Orthorhombic BeHg2Se3 from first principles

This crystal was built from BeHg2Te3 (Cmc21) by replacing Te by Se.

How was it computed?
Our DFT code relaxed the cell in HSE06, with our DFT code's soft PAW datasets, plane waves to 420 eV, Gaussian smearing of 0.02 eV, and energies, forces and stresses corrected to twice the k-points along each axis by r2SCAN's change. A copy was also relaxed with r2SCAN (our DFT code) and the machine-learned potential MACE-MPA-0+D3(BJ).

Computing times, on virtual CPUs of a shared Intel Xeon server
Method | k-points | One run
HSE06 (our DFT code) | 3×3×3 | 2.8 min on 2 CPUs
r2SCAN (our DFT code) | 4×4×3 | 2.8 min on 2 CPUs
HISS (our DFT code) | 3×3×3 | 3.6 min on 2 CPUs
MACE-MPA-0+D3(BJ) | n/a | under 1 s on 1 CPU
One run is the wall time to compute the 12-atom cell from scratch, at fixed geometry with those k-points, plus any analysis of its bands, orbitals and charges, which differs between methods. Semilocal runs correct the energies, forces and stresses of HSE06 (our DFT code) and HISS (our DFT code) for a coarse k-mesh, and a single run's time leaves them out.

Spin-orbit coupling is left out of the properties listed below, though the crystal holds Hg. The HSE06 k-mesh is coarse, which can put its gap about 0.05 eV off.

Where are the atoms?
data_BeHg2Se3
_symmetry_space_group_name_H-M 'Cmc21'
_symmetry_Int_Tables_number 36
_cell_length_a 12.297
_cell_length_b 7.12
_cell_length_c 6.699
_cell_angle_alpha 90
_cell_angle_beta 90
_cell_angle_gamma 90
loop_
_atom_site_label
_atom_site_fract_x
_atom_site_fract_y
_atom_site_fract_z
Be1 0 0.3466 0.0079
Se1 0 0.6242 0.1671
Se2 0.1475 0.1889 0.1054
Hg1 0.3421 0.3278 0.002

What is known of its stability?
At 0 K, HSE06 finds no imaginary vibration at the zone centre.

What does the calculation predict?
Band gap (eV): HSE06 gives 1.19, r2SCAN gives 0.70
Formation energy (eV/atom): HSE06 gives −0.496, r2SCAN gives −0.458, MACE-MPA-0+D3(BJ) gives −0.377
Volume per atom (Å³): HSE06 gives 24.44, r2SCAN gives 24.55, MACE-MPA-0+D3(BJ) gives 24.36
Bulk modulus (GPa): MACE-MPA-0+D3(BJ) gives 60

In HSE06 the gap is direct. LDA in the program Quantum ESPRESSO disagrees on the band gap, giving 0.16 eV. Local-orbital LDA in the program GPAW disagrees on the band gap, giving 0.18 eV.